Computed properties of PbHg2Te3 (P-3m1)

PbHg2Te3 was derived from CdHg2Te3 (P-3m1; itself made from HgTe by substitution) by replacing Cd by Pb.

How was it computed?
Our DFT code relaxed the cell in r2SCAN, with our DFT code's soft PAW datasets, plane waves to 500 eV, Gaussian smearing of 0.1 eV. That geometry also served for the hybrid HSE06 (our DFT code). A copy was also relaxed with PBEsol (our DFT code).

Computing times, on virtual CPUs of a shared AMD EPYC server
Method | k-points | One run
r2SCAN (our DFT code) | 10×10×4 | 58 s on 1 CPU
r2SCAN (VASP) | 10×10×4 | not given
PBEsol (our DFT code) | 10×10×4 | 38 s on 1 CPU
r2SCAN+rVV10 (our DFT code) | 10×10×4 | 39 s on 1 CPU
mBEEF (VASP) | 10×10×4 | not given
HSE06 (our DFT code) | 8×8×3 | 1.7 min on 6 CPUs
One run is the wall time to compute the 6-atom cell from scratch, at fixed geometry with those k-points, plus any analysis of its bands, orbitals and charges, which differs between methods.

A machine-learned potential finds that this structure, once disturbed, distorts and gains at least 55 meV per atom. HSE06 tends to make a metal's bands too wide and its moments too large, so a GGA is often nearer to measurement. The density of states is a broadened average over interpolated bands, and can be 20% or more from the value at the Fermi level itself.

Where are the atoms?
The crystal is trigonal (P-3m1). Its primitive cell in extended XYZ format, in Å:
6
Lattice="4.414 0 0 -2.207 3.8226 0 0 0 10.7533" pbc="T T T"
Pb 0 0 5.377
Te 2.207 1.274 7.312
Te 0 2.548 3.441
Te 0 0 0
Hg 0 2.548 9.066
Hg 2.207 1.274 1.687

What does the calculation predict?
Property | Method and value
Formation energy (eV/atom) | r2SCAN gives −0.190, PBEsol gives −0.152
Volume per atom (Å³) | r2SCAN gives 30.24, PBEsol gives 28.95
Bulk modulus (GPa) | PBEsol gives 53
Density of states at E_F (states/eV per atom) | r2SCAN gives 0.30, HSE06 gives 0.22, PBEsol gives 0.36
Shear modulus (GPa) | PBEsol gives 19

It has no band gap in r2SCAN, and the states at the Fermi level are mainly Te p. It has none in HSE06 either. Local-orbital BLYP in the program SIESTA disagrees on the volume per atom, giving 32.77 Å³.

What is known of its stability?
At 0 K, PBEsol finds no imaginary vibration at the zone centre, though the machine-learned potential MACE-MPA-0 finds it unstable, with imaginary vibration at the zone centre (down to 45i cm⁻¹).